Relaxed structures: GaIn4AsSb4

In GaIn4AsSb4, every Sb atom was replaced by P or Bi. Each began in the structure of GaIn4AsSb4, and the atoms and the lattice relaxed within its symmetry.

GaIn4AsP4 (R3m), relaxed in r2SCAN (VASP):
{"group": "R3m", "cell": {"a": 4.143, "c": 50.754}, "sites": [["As", "3a", 0, 0, 0.147], ["Ga", "3a", 0, 0, 0.7985], ["In", "3a", 0, 0, 0.0007], ["In", "3a", 0, 0, 0.1991], ["In", "3a", 0, 0, 0.4015], ["In", "3a", 0, 0, 0.5999], ["P", "3a", 0, 0, 0.3512], ["P", "3a", 0, 0, 0.5496], ["P", "3a", 0, 0, 0.752], ["P", "3a", 0, 0, 0.9504]]}

GaIn4AsP4 (R3m), relaxed in PBEsol (VASP):
{"group": "R3m", "cell": {"a": 4.128, "c": 50.551}, "sites": [["As", "3a", 0, 0, 0.147], ["Ga", "3a", 0, 0, 0.7985], ["In", "3a", 0, 0, 0.0007], ["In", "3a", 0, 0, 0.1992], ["In", "3a", 0, 0, 0.4015], ["In", "3a", 0, 0, 0.6], ["P", "3a", 0, 0, 0.3512], ["P", "3a", 0, 0, 0.5497], ["P", "3a", 0, 0, 0.7519], ["P", "3a", 0, 0, 0.9504]]}

GaIn4AsBi4 (R3m), relaxed in r2SCAN (VASP):
{"group": "R3m", "cell": {"a": 4.638, "c": 56.946}, "sites": [["As", "3a", 0, 0, 0.1472], ["Bi", "3a", 0, 0, 0.3525], ["Bi", "3a", 0, 0, 0.5462], ["Bi", "3a", 0, 0, 0.7555], ["Bi", "3a", 0, 0, 0.9493], ["Ga", "3a", 0, 0, 0.8041], ["In", "3a", 0, 0, 0.0005], ["In", "3a", 0, 0, 0.1938], ["In", "3a", 0, 0, 0.4038], ["In", "3a", 0, 0, 0.5971]]}

GaIn4AsBi4 (R3m), relaxed in PBEsol (VASP):
{"group": "R3m", "cell": {"a": 4.606, "c": 56.823}, "sites": [["As", "3a", 0, 0, 0.8531], ["Bi", "3a", 0, 0, 0.0506], ["Bi", "3a", 0, 0, 0.2442], ["Bi", "3a", 0, 0, 0.4538], ["Bi", "3a", 0, 0, 0.6473], ["Ga", "3a", 0, 0, 0.1955], ["In", "3a", 0, 0, 0.4031], ["In", "3a", 0, 0, 0.5962], ["In", "3a", 0, 0, 0.8066], ["In", "3a", 0, 0, 0.9996]]}

GaIn4AsBi4 (R3m), held on the lattice of GaIn4AsSb4, relaxed in r2SCAN (VASP):
{"group": "R3m", "cell": {"a": 4.525, "c": 55.455}, "sites": [["As", "3a", 0, 0, 0.8535], ["Bi", "3a", 0, 0, 0.0506], ["Bi", "3a", 0, 0, 0.2441], ["Bi", "3a", 0, 0, 0.454], ["Bi", "3a", 0, 0, 0.6472], ["Ga", "3a", 0, 0, 0.1954], ["In", "3a", 0, 0, 0.4031], ["In", "3a", 0, 0, 0.5961], ["In", "3a", 0, 0, 0.8066], ["In", "3a", 0, 0, 0.9995]]}

GaIn4AsBi4 (R3m), held on the lattice of GaIn4AsSb4, relaxed in PBEsol (VASP):
{"group": "R3m", "cell": {"a": 4.502, "c": 55.173}, "sites": [["As", "3a", 0, 0, 0.854], ["Bi", "3a", 0, 0, 0.0506], ["Bi", "3a", 0, 0, 0.2437], ["Bi", "3a", 0, 0, 0.4541], ["Bi", "3a", 0, 0, 0.6471], ["Ga", "3a", 0, 0, 0.1948], ["In", "3a", 0, 0, 0.4033], ["In", "3a", 0, 0, 0.5959], ["In", "3a", 0, 0, 0.807], ["In", "3a", 0, 0, 0.9996]]}
